Computed properties of RbErTe2 (R-3m)

This crystal was modelled from KErTe2 (R-3m) by replacing K by Rb.

How was it computed?
Structure relaxed by PBEsol in our DFT code. Relaxed separately: the machine-learned potential MACE-MPA-0 and r2SCAN (VASP).

Computing times, on virtual CPUs of a shared AMD EPYC server
Method | k-points | One run
PBEsol (our DFT code) | 9×9×9 | 78 s on 2 CPUs
r2SCAN (VASP) | 9×9×9 | not given
HSE06 (our DFT code) | 7×7×7 | 2.6 min on 16 CPUs
HISS (our DFT code) | 7×7×7 | 6.2 min on 16 CPUs
MACE-MPA-0 | n/a | under 1 s on 1 CPU
One run is the wall time to compute the 4-atom cell from scratch, at fixed geometry with those k-points, plus any analysis of its bands, orbitals and charges, which differs between methods.

PBEsol: Without U the 4f levels lie too near the Fermi level. r2SCAN: Without U the 4f levels lie too near the Fermi level. The Fermi velocity is from interpolated bands, which at times puts it 10 to 20% too low. The density of states is a broadened average over interpolated bands, and can be 20% or more from the value at the Fermi level itself. Bulk RbErTe2 was computed with parallel spins. At its relaxed geometry under PBEsol, the lower of two antiparallel starts ends within 15 meV per magnetic atom, so the true order is left open.

What does the calculation predict?
Property | PBEsol | MACE-MPA-0 | r2SCAN
Formation energy (eV/atom) | −1.322 | −1.400 | −1.584
Spin moment per atom (μB) | 0.70 | n/a | 0.72
Volume per atom (Å³) | 35.88 | 37.46 | 37.42
Bulk modulus (GPa) | n/a | 26 | n/a
Density of states at E_F (states/eV per atom) | 1.67 | n/a | 1.26
Mean Fermi velocity (10⁵ m/s) | 0.5 | n/a | 0.8

It has no band gap in PBEsol, and the states at the Fermi level are mainly Er f. All-electron LDA in the program FLEUR disagrees on the density of states at E_F, giving 4.40 states/eV per atom.

What is known of its stability?
At 0 K, MACE-MPA-0 finds no imaginary vibration in a supercell of 32 atoms.

Where are the atoms?
The crystal is trigonal (R-3m). Its primitive cell in POSCAR format:
RbErTe2
1.0
-2.2125 3.8321 0
2.2125 3.8321 0
2.2125 -1.2774 -8.4633
Rb Te Er
1 2 1
Direct
0 0 0
0.5328 0.2336 0.2993
0.4672 0.7664 0.7007
0 0.5 0.5